Relaxed structures: TiW2

Films of TiW2 with (0001) faces were cut to different thicknesses. Each has the bulk's composition, and bare surfaces. Indices refer to the conventional cell of the ordered crystal (P-3m1). On the cubic axes of the simpler crystal in which Ti and W aren't told apart, (0001) is of the type {111}. The in-plane lattice was held at the bulk's, and all atoms relaxed.

The (0001) surface of TiW2 (P-3m1), 8.2 Å film, relaxed in PBEsol (VASP):
9
Lattice="4.4366 0 0 -2.2183 3.8422 0 0 0 20.4038" pbc="T T F"
W 2.218 1.281 6.891
Ti 0 0 7.487
W 0 2.561 8.295
W 2.218 1.281 9.343
Ti 0 0 10.202
W 0 2.561 11.06
W 2.218 1.281 12.109
Ti 0 0 12.916
W 0 2.561 13.513

The (0001) surface of TiW2 (P-3m1), 11.0 Å film, relaxed in PBEsol (VASP):
12
Lattice="4.4366 0 0 -2.2183 3.8422 0 0 0 23.1512" pbc="T T F"
W 2.218 1.281 6.874
Ti 0 0 7.476
W 0 2.561 8.312
W 2.218 1.281 9.327
Ti 0 0 10.197
W 0 2.561 11.15
W 2.218 1.281 12.001
Ti 0 0 12.955
W 0 2.561 13.825
W 2.218 1.281 14.839
Ti 0 0 15.675
W 0 2.561 16.277

The (0001) surface of TiW2 (P-3m1), 13.7 Å film, relaxed in PBEsol (VASP):
15
Lattice="4.4366 0 0 -2.2183 3.8422 0 0 0 25.8986" pbc="T T F"
W 2.218 1.281 6.855
Ti 0 0 7.469
W 0 2.561 8.315
W 2.218 1.281 9.309
Ti 0 0 10.172
W 0 2.561 11.159
W 2.218 1.281 12.013
Ti 0 0 12.949
W 0 2.561 13.886
W 2.218 1.281 14.74
Ti 0 0 15.727
W 0 2.561 16.59
W 2.218 1.281 17.583
Ti 0 0 18.43
W 0 2.561 19.044

The (0001) surface of TiW2 (P-3m1), 16.5 Å film, relaxed in PBEsol (VASP):
18
Lattice="4.4366 0 0 -2.2183 3.8422 0 0 0 28.646" pbc="T T F"
W 2.218 1.281 6.858
Ti 0 0 7.461
W 0 2.561 8.293
W 2.218 1.281 9.314
Ti 0 0 10.168
W 0 2.561 11.159
W 2.218 1.281 11.997
Ti 0 0 12.932
W 0 2.561 13.899
W 2.218 1.281 14.747
Ti 0 0 15.714
W 0 2.561 16.649
W 2.218 1.281 17.487
Ti 0 0 18.478
W 0 2.561 19.332
W 2.218 1.281 20.353
Ti 0 0 21.185
W 0 2.561 21.788
